Relaxed structures: WVN2

One point defect at a time was put into WVN2: N vacancy; W vacancy; B interstitial. The perfect cell has 32 atoms. Its lattice was held, and the atoms relaxed.

A neutral N vacancy in WVN2 (P63/mmc), 32-atom cell, relaxed in PBE (VASP):
{"group": "P3m1", "cell": {"a": 5.598, "c": 11.142}, "sites": [["N", "1a", 0, 0, 0.1399], ["N", "1c", "2/3", "1/3", 0.6307], ["N", "1c", "2/3", "1/3", 0.8687], ["N", "3d", 0.1661, 0.3322, 0.6328], ["N", "3d", 0.1668, 0.3336, 0.8668], ["N", "3d", 0.5004, 0.0008, 0.3668], ["N", "3d", 0.5006, 0.0013, 0.1315], ["V", "1b", "1/3", "2/3", 0.2494], ["V", "1b", "1/3", "2/3", 0.7499], ["V", "3d", 0.3328, 0.1664, 0.7509], ["V", "3d", 0.3402, 0.1701, 0.2485], ["W", "1b", "1/3", "2/3", 0.4987], ["W", "1b", "1/3", "2/3", 0.9984], ["W", "3d", 0.3287, 0.1644, 0.0007], ["W", "3d", 0.3356, 0.1678, 0.5012]]}

A neutral W vacancy in WVN2 (P63/mmc), 32-atom cell, relaxed in PBE (VASP):
{"group": "P3m1", "cell": {"a": 5.598, "c": 11.142}, "sites": [["N", "1a", 0, 0, 0.1349], ["N", "1a", 0, 0, 0.3725], ["N", "1c", "2/3", "1/3", 0.636], ["N", "1c", "2/3", "1/3", 0.8691], ["N", "3d", 0.0002, 0.5001, 0.1355], ["N", "3d", 0.1629, 0.3258, 0.6301], ["N", "3d", 0.1672, 0.3344, 0.866], ["N", "3d", 0.5021, 0.0042, 0.3705], ["V", "1b", "1/3", "2/3", 0.2589], ["V", "1b", "1/3", "2/3", 0.7426], ["V", "3d", 0.3284, 0.1642, 0.7485], ["V", "3d", 0.3358, 0.1679, 0.2533], ["W", "1b", "1/3", "2/3", 0.0013], ["W", "3d", 0.3315, 0.1657, 0.0007], ["W", "3d", 0.3478, 0.1739, 0.5007]]}

A neutral B interstitial in WVN2 (P63/mmc), 32-atom cell, relaxed in PBE (VASP):
{"group": "P3m1", "cell": {"a": 5.598, "c": 11.142}, "sites": [["B", "1a", 0, 0, 0.3741], ["N", "1a", 0, 0, 0.6373], ["N", "1a", 0, 0, 0.8688], ["N", "1b", "1/3", "2/3", 0.13], ["N", "1b", "1/3", "2/3", 0.3662], ["N", "3d", 0.0003, 0.5002, 0.8694], ["N", "3d", 0.328, 0.164, 0.3654], ["N", "3d", 0.3358, 0.1679, 0.1319], ["N", "3d", 0.5006, 0.0013, 0.6381], ["V", "1c", "2/3", "1/3", 0.2483], ["V", "1c", "2/3", "1/3", 0.7551], ["V", "3d", 0.1664, 0.3328, 0.7549], ["V", "3d", 0.1725, 0.345, 0.2451], ["W", "1c", "2/3", "1/3", 0.0011], ["W", "1c", "2/3", "1/3", 0.5061], ["W", "3d", 0.1657, 0.3315, 0.0003], ["W", "3d", 0.174, 0.348, 0.5104]]}
